Relaxed structures: Mg5Sc4

The amount of In in Mg5Sc4 was varied, by putting it in place of one Mg atom (next to 8 Mg and 4 Sc) in cells of 36, 18 and 9 atoms. In each cell the atoms and the lattice relaxed.

Mg5Sc4 (I4/mmm), relaxed in WC (GPAW):
{"group": "I4/mmm", "cell": {"a": 9.417, "c": 4.655}, "sites": [["Mg", "2a", 0, 0, 0], ["Mg", "8h", 0.1662, 0.1662, 0.5], ["Sc", "8i", 0, 0.3353, 0]]}

Mg5Sc4 (I4/mmm), relaxed in r2SCAN+SOC (our DFT code):
{"group": "I4/mmm", "cell": {"a": 9.427, "c": 4.764}, "sites": [["Mg", "2a", 0, 0, 0], ["Mg", "8h", 0.1648, 0.1648, 0.5], ["Sc", "8i", 0, 0.3337, 0]]}

Mg5Sc4 (I4/mmm), relaxed in HSE06 (our DFT code):
{"group": "I4/mmm", "cell": {"a": 9.337, "c": 4.886}, "sites": [["Mg", "2a", 0, 0, 0], ["Mg", "8h", 0.1653, 0.1653, 0.5], ["Sc", "8i", 0, 0.3362, 0]]}

Mg5Sc4 (I4/mmm), relaxed in LDA (CP2K):
{"group": "I4/mmm", "cell": {"a": 9.342, "c": 4.619}, "sites": [["Mg", "2a", 0, 0, 0], ["Mg", "8h", 0.1671, 0.1671, 0.5], ["Sc", "8i", 0, 0.3365, 0]]}

In substituting for Mg (next to 8 Mg and 4 Sc) in Mg5Sc4 (I4/mmm), 5% In, relaxed in r2SCAN (our DFT code):
{"group": "P4/mmm", "cell": {"a": 9.44, "c": 9.446}, "sites": [["In", "1a", 0, 0, 0], ["Mg", "1b", 0, 0, 0.5], ["Mg", "2h", 0.5, 0.5, 0.2505], ["Mg", "4j", 0.3356, 0.3356, 0], ["Mg", "4k", 0.3356, 0.3356, 0.5], ["Mg", "8r", 0.1641, 0.1641, 0.2479], ["Sc", "4l", 0, 0.3273, 0], ["Sc", "4m", 0, 0.3337, 0.5], ["Sc", "8t", 0.1668, 0.5, 0.2494]]}

In substituting for Mg (next to 8 Mg and 4 Sc) in Mg5Sc4 (I4/mmm), 5% In, relaxed in PBEsol (our DFT code):
{"group": "P4/mmm", "cell": {"a": 9.39, "c": 9.301}, "sites": [["In", "1a", 0, 0, 0], ["Mg", "1b", 0, 0, 0.5], ["Mg", "2h", 0.5, 0.5, 0.2499], ["Mg", "4j", 0.3342, 0.3342, 0], ["Mg", "4k", 0.3339, 0.3339, 0.5], ["Mg", "8r", 0.1649, 0.1649, 0.2475], ["Sc", "4l", 0, 0.3294, 0], ["Sc", "4m", 0, 0.3351, 0.5], ["Sc", "8t", 0.1651, 0.5, 0.2497]]}

In substituting for Mg (next to 8 Mg and 4 Sc) in Mg5Sc4 (I4/mmm), 5% In, relaxed in r2SCAN+SOC (our DFT code):
{"group": "P4/mmm", "cell": {"a": 9.439, "c": 9.447}, "sites": [["In", "1a", 0, 0, 0], ["Mg", "1b", 0, 0, 0.5], ["Mg", "2h", 0.5, 0.5, 0.2504], ["Mg", "4j", 0.3356, 0.3356, 0], ["Mg", "4k", 0.3356, 0.3356, 0.5], ["Mg", "8r", 0.1641, 0.1641, 0.248], ["Sc", "4l", 0, 0.3273, 0], ["Sc", "4m", 0, 0.3336, 0.5], ["Sc", "8t", 0.1668, 0.5, 0.2494]]}

In substituting for Mg (next to 8 Mg and 4 Sc) in Mg5Sc4 (I4/mmm), 5% In, relaxed in HSE06 (our DFT code):
{"group": "P4/mmm", "cell": {"a": 9.331, "c": 9.728}, "sites": [["In", "1a", 0, 0, 0], ["Mg", "1b", 0, 0, 0.5], ["Mg", "2h", 0.5, 0.5, 0.2521], ["Mg", "4j", 0.3352, 0.3352, 0], ["Mg", "4k", 0.3355, 0.3355, 0.5], ["Mg", "8r", 0.1645, 0.1645, 0.2461], ["Sc", "4l", 0, 0.3306, 0], ["Sc", "4m", 0, 0.3363, 0.5], ["Sc", "8t", 0.1636, 0.5, 0.2487]]}

In substituting for Mg (next to 8 Mg and 4 Sc) in Mg5Sc4 (I4/mmm), 10% In, relaxed in r2SCAN (our DFT code):
{"group": "C2/m", "cell": {"a": 10.548, "b": 9.432, "c": 9.385, "beta": 116.37}, "sites": [["In", "2a", 0, 0, 0], ["Mg", "2c", 0, 0, 0.5], ["Mg", "8j", 0.1636, 0.1638, 0.8341], ["Mg", "8j", 0.1642, 0.1637, 0.3299], ["Sc", "4g", 0, 0.3265, 0], ["Sc", "4h", 0, 0.3331, 0.5], ["Sc", "4i", 0.1678, 0.5, 0.3334], ["Sc", "4i", 0.1721, 0.5, 0.8371]]}

In substituting for Mg (next to 8 Mg and 4 Sc) in Mg5Sc4 (I4/mmm), 10% In, relaxed in PBEsol (our DFT code):
{"group": "C2/m", "cell": {"a": 10.467, "b": 9.368, "c": 9.267, "beta": 116.26}, "sites": [["In", "2a", 0, 0, 0], ["Mg", "2c", 0, 0, 0.5], ["Mg", "8j", 0.1646, 0.1647, 0.8348], ["Mg", "8j", 0.1653, 0.1648, 0.3302], ["Sc", "4g", 0, 0.3285, 0], ["Sc", "4h", 0, 0.3348, 0.5], ["Sc", "4i", 0.1655, 0.5, 0.3325], ["Sc", "4i", 0.1706, 0.5, 0.8362]]}

In substituting for Mg (next to 8 Mg and 4 Sc) in Mg5Sc4 (I4/mmm), 10% In, relaxed in r2SCAN+SOC (our DFT code):
{"group": "C2/m", "cell": {"a": 10.548, "b": 9.434, "c": 9.383, "beta": 116.37}, "sites": [["In", "2a", 0, 0, 0], ["Mg", "2c", 0, 0, 0.5], ["Mg", "8j", 0.1636, 0.1638, 0.8339], ["Mg", "8j", 0.1642, 0.1637, 0.3301], ["Sc", "4g", 0, 0.3266, 0], ["Sc", "4h", 0, 0.333, 0.5], ["Sc", "4i", 0.1678, 0.5, 0.3333], ["Sc", "4i", 0.1722, 0.5, 0.8372]]}

In substituting for Mg (next to 8 Mg and 4 Sc) in Mg5Sc4 (I4/mmm), 10% In, relaxed in HSE06 (our DFT code):
{"group": "C2/m", "cell": {"a": 10.553, "b": 9.408, "c": 9.469, "beta": 116.63}, "sites": [["In", "2a", 0, 0, 0], ["Mg", "2c", 0, 0, 0.5], ["Mg", "8j", 0.164, 0.1639, 0.8359], ["Mg", "8j", 0.1641, 0.1635, 0.3284], ["Sc", "4g", 0, 0.3279, 0], ["Sc", "4h", 0, 0.3355, 0.5], ["Sc", "4i", 0.1667, 0.5, 0.3333], ["Sc", "4i", 0.1693, 0.5, 0.8357]]}

In substituting for Mg (next to 8 Mg and 4 Sc) in Mg5Sc4 (I4/mmm), 10% In, relaxed in LDA (CP2K):
{"group": "C2/m", "cell": {"a": 10.393, "b": 9.306, "c": 9.171, "beta": 116.18}, "sites": [["In", "2a", 0, 0, 0], ["Mg", "2c", 0, 0, 0.5], ["Mg", "8j", 0.1657, 0.1657, 0.8357], ["Mg", "8j", 0.1662, 0.1661, 0.3305], ["Sc", "4g", 0, 0.3293, 0], ["Sc", "4h", 0, 0.3361, 0.5], ["Sc", "4i", 0.1636, 0.5, 0.3317], ["Sc", "4i", 0.1704, 0.5, 0.8359]]}

In substituting for Mg (next to 8 Mg and 4 Sc) in Mg5Sc4 (I4/mmm), 20% In, relaxed in r2SCAN (our DFT code):
{"group": "I4/mmm", "cell": {"a": 9.473, "c": 4.609}, "sites": [["In", "2a", 0, 0, 0], ["Mg", "8h", 0.1628, 0.1628, 0.5], ["Sc", "8i", 0, 0.3257, 0]]}

In substituting for Mg (next to 8 Mg and 4 Sc) in Mg5Sc4 (I4/mmm), 20% In, relaxed in PBEsol (our DFT code):
{"group": "I4/mmm", "cell": {"a": 9.383, "c": 4.572}, "sites": [["In", "2a", 0, 0, 0], ["Mg", "8h", 0.1634, 0.1634, 0.5], ["Sc", "8i", 0, 0.3277, 0]]}

In substituting for Mg (next to 8 Mg and 4 Sc) in Mg5Sc4 (I4/mmm), 20% In, relaxed in WC (GPAW):
{"group": "I4/mmm", "cell": {"a": 9.378, "c": 4.573}, "sites": [["In", "2a", 0, 0, 0], ["Mg", "8h", 0.1633, 0.1633, 0.5], ["Sc", "8i", 0, 0.3285, 0]]}

In substituting for Mg (next to 8 Mg and 4 Sc) in Mg5Sc4 (I4/mmm), 20% In, relaxed in r2SCAN+SOC (our DFT code):
{"group": "I4/mmm", "cell": {"a": 9.472, "c": 4.61}, "sites": [["In", "2a", 0, 0, 0], ["Mg", "8h", 0.1628, 0.1628, 0.5], ["Sc", "8i", 0, 0.3258, 0]]}

In substituting for Mg (next to 8 Mg and 4 Sc) in Mg5Sc4 (I4/mmm), 20% In, relaxed in HSE06 (our DFT code):
{"group": "I4/mmm", "cell": {"a": 9.481, "c": 4.612}, "sites": [["In", "2a", 0, 0, 0], ["Mg", "8h", 0.163, 0.163, 0.5], ["Sc", "8i", 0, 0.3252, 0]]}

In substituting for Mg (next to 8 Mg and 4 Sc) in Mg5Sc4 (I4/mmm), 20% In, relaxed in LDA (CP2K):
{"group": "I4/mmm", "cell": {"a": 9.31, "c": 4.532}, "sites": [["In", "2a", 0, 0, 0], ["Mg", "8h", 0.1641, 0.1641, 0.5], ["Sc", "8i", 0, 0.3286, 0]]}
